Relaxed structures: ScIr2Cd

In ScIr2Cd, every Cd atom was replaced by Al or Ga. Each began in the structure of ScIr2Cd, and the atoms and the lattice relaxed within its symmetry.

ScIr2Cd (Fm-3m), relaxed in r2SCAN (VASP):
{"group": "Fm-3m", "cell": {"a": 6.431}, "sites": [["Cd", "4b", 0, 0, 0.5], ["Ir", "8c", 0.25, 0.25, 0.25], ["Sc", "4a", 0, 0, 0]]}

ScIr2Cd (Fm-3m), relaxed in PBEsol (GPAW):
{"group": "Fm-3m", "cell": {"a": 6.368}, "sites": [["Cd", "4b", 0, 0, 0.5], ["Ir", "8c", 0.25, 0.25, 0.25], ["Sc", "4a", 0, 0, 0]]}

ScIr2Cd (Fm-3m), relaxed in optB86b-vdW (VASP):
{"group": "Fm-3m", "cell": {"a": 6.424}, "sites": [["Cd", "4b", 0, 0, 0.5], ["Ir", "8c", 0.25, 0.25, 0.25], ["Sc", "4a", 0, 0, 0]]}

ScIr2Cd (Fm-3m), relaxed in mBEEF (VASP):
{"group": "Fm-3m", "cell": {"a": 6.391}, "sites": [["Cd", "4b", 0, 0, 0.5], ["Ir", "8c", 0.25, 0.25, 0.25], ["Sc", "4a", 0, 0, 0]]}

ScIr2Cd (Fm-3m), relaxed in MS2 (GPAW):
{"group": "Fm-3m", "cell": {"a": 6.38}, "sites": [["Cd", "4b", 0, 0, 0.5], ["Ir", "8c", 0.25, 0.25, 0.25], ["Sc", "4a", 0, 0, 0]]}

ScIr2Cd (Fm-3m), relaxed in HSE06 (VASP):
{"group": "Fm-3m", "cell": {"a": 6.421}, "sites": [["Cd", "4b", 0, 0, 0.5], ["Ir", "8c", 0.25, 0.25, 0.25], ["Sc", "4a", 0, 0, 0]]}

ScIr2Cd (Fm-3m), relaxed in LDA (SIESTA):
{"group": "Fm-3m", "cell": {"a": 6.322}, "sites": [["Cd", "4b", 0, 0, 0.5], ["Ir", "8c", 0.25, 0.25, 0.25], ["Sc", "4a", 0, 0, 0]]}

ScIr2Al (Fm-3m), relaxed in r2SCAN (VASP):
{"group": "Fm-3m", "cell": {"a": 6.208}, "sites": [["Al", "4b", 0, 0, 0.5], ["Ir", "8c", 0.25, 0.25, 0.25], ["Sc", "4a", 0, 0, 0]]}

ScIr2Al (Fm-3m), relaxed in PBEsol (GPAW):
{"group": "Fm-3m", "cell": {"a": 6.176}, "sites": [["Al", "4b", 0, 0, 0.5], ["Ir", "8c", 0.25, 0.25, 0.25], ["Sc", "4a", 0, 0, 0]]}

ScIr2Al (Fm-3m), relaxed in optB86b-vdW (VASP):
{"group": "Fm-3m", "cell": {"a": 6.211}, "sites": [["Al", "4b", 0, 0, 0.5], ["Ir", "8c", 0.25, 0.25, 0.25], ["Sc", "4a", 0, 0, 0]]}

ScIr2Al (Fm-3m), relaxed in mBEEF (VASP):
{"group": "Fm-3m", "cell": {"a": 6.166}, "sites": [["Al", "4b", 0, 0, 0.5], ["Ir", "8c", 0.25, 0.25, 0.25], ["Sc", "4a", 0, 0, 0]]}

ScIr2Al (Fm-3m), relaxed in MS2 (GPAW):
{"group": "Fm-3m", "cell": {"a": 6.189}, "sites": [["Al", "4b", 0, 0, 0.5], ["Ir", "8c", 0.25, 0.25, 0.25], ["Sc", "4a", 0, 0, 0]]}

ScIr2Al (Fm-3m), relaxed in HSE06 (VASP):
{"group": "Fm-3m", "cell": {"a": 6.192}, "sites": [["Al", "4b", 0, 0, 0.5], ["Ir", "8c", 0.25, 0.25, 0.25], ["Sc", "4a", 0, 0, 0]]}

ScIr2Al (Fm-3m), relaxed in LDA (SIESTA):
{"group": "Fm-3m", "cell": {"a": 6.13}, "sites": [["Al", "4b", 0, 0, 0.5], ["Ir", "8c", 0.25, 0.25, 0.25], ["Sc", "4a", 0, 0, 0]]}

ScIr2Ga (Fm-3m), relaxed in optB86b-vdW (VASP):
{"group": "Fm-3m", "cell": {"a": 6.223}, "sites": [["Ga", "4b", 0, 0, 0.5], ["Ir", "8c", 0.25, 0.25, 0.25], ["Sc", "4a", 0, 0, 0]]}

ScIr2Ga (Fm-3m), relaxed in mBEEF (VASP):
{"group": "Fm-3m", "cell": {"a": 6.179}, "sites": [["Ga", "4b", 0, 0, 0.5], ["Ir", "8c", 0.25, 0.25, 0.25], ["Sc", "4a", 0, 0, 0]]}

ScIr2Ga (Fm-3m), relaxed in MS2 (GPAW):
{"group": "Fm-3m", "cell": {"a": 6.195}, "sites": [["Ga", "4b", 0, 0, 0.5], ["Ir", "8c", 0.25, 0.25, 0.25], ["Sc", "4a", 0, 0, 0]]}

ScIr2Ga (Fm-3m), relaxed in HSE06 (VASP):
{"group": "Fm-3m", "cell": {"a": 6.213}, "sites": [["Ga", "4b", 0, 0, 0.5], ["Ir", "8c", 0.25, 0.25, 0.25], ["Sc", "4a", 0, 0, 0]]}

ScIr2Ga (Fm-3m), relaxed in LDA (SIESTA):
{"group": "Fm-3m", "cell": {"a": 6.147}, "sites": [["Ga", "4b", 0, 0, 0.5], ["Ir", "8c", 0.25, 0.25, 0.25], ["Sc", "4a", 0, 0, 0]]}

ScIr2Al (Fm-3m), held on the lattice of ScIr2Cd, relaxed in r2SCAN (VASP):
{"group": "Fm-3m", "cell": {"a": 6.431}, "sites": [["Al", "4b", 0, 0, 0.5], ["Ir", "8c", 0.25, 0.25, 0.25], ["Sc", "4a", 0, 0, 0]]}

ScIr2Al (Fm-3m), held on the lattice of ScIr2Cd, relaxed in PBEsol (GPAW):
{"group": "Fm-3m", "cell": {"a": 6.368}, "sites": [["Al", "4b", 0, 0, 0.5], ["Ir", "8c", 0.25, 0.25, 0.25], ["Sc", "4a", 0, 0, 0]]}

ScIr2Al (Fm-3m), held on the lattice of ScIr2Cd, relaxed in optB86b-vdW (VASP):
{"group": "Fm-3m", "cell": {"a": 6.424}, "sites": [["Al", "4b", 0, 0, 0.5], ["Ir", "8c", 0.25, 0.25, 0.25], ["Sc", "4a", 0, 0, 0]]}

ScIr2Al (Fm-3m), held on the lattice of ScIr2Cd, relaxed in mBEEF (VASP):
{"group": "Fm-3m", "cell": {"a": 6.391}, "sites": [["Al", "4b", 0, 0, 0.5], ["Ir", "8c", 0.25, 0.25, 0.25], ["Sc", "4a", 0, 0, 0]]}

ScIr2Al (Fm-3m), held on the lattice of ScIr2Cd, relaxed in MS2 (GPAW):
{"group": "Fm-3m", "cell": {"a": 6.38}, "sites": [["Al", "4b", 0, 0, 0.5], ["Ir", "8c", 0.25, 0.25, 0.25], ["Sc", "4a", 0, 0, 0]]}

ScIr2Al (Fm-3m), held on the lattice of ScIr2Cd, relaxed in HSE06 (VASP):
{"group": "Fm-3m", "cell": {"a": 6.421}, "sites": [["Al", "4b", 0, 0, 0.5], ["Ir", "8c", 0.25, 0.25, 0.25], ["Sc", "4a", 0, 0, 0]]}

ScIr2Al (Fm-3m), held on the lattice of ScIr2Cd, relaxed in LDA (SIESTA):
{"group": "Fm-3m", "cell": {"a": 6.322}, "sites": [["Al", "4b", 0, 0, 0.5], ["Ir", "8c", 0.25, 0.25, 0.25], ["Sc", "4a", 0, 0, 0]]}
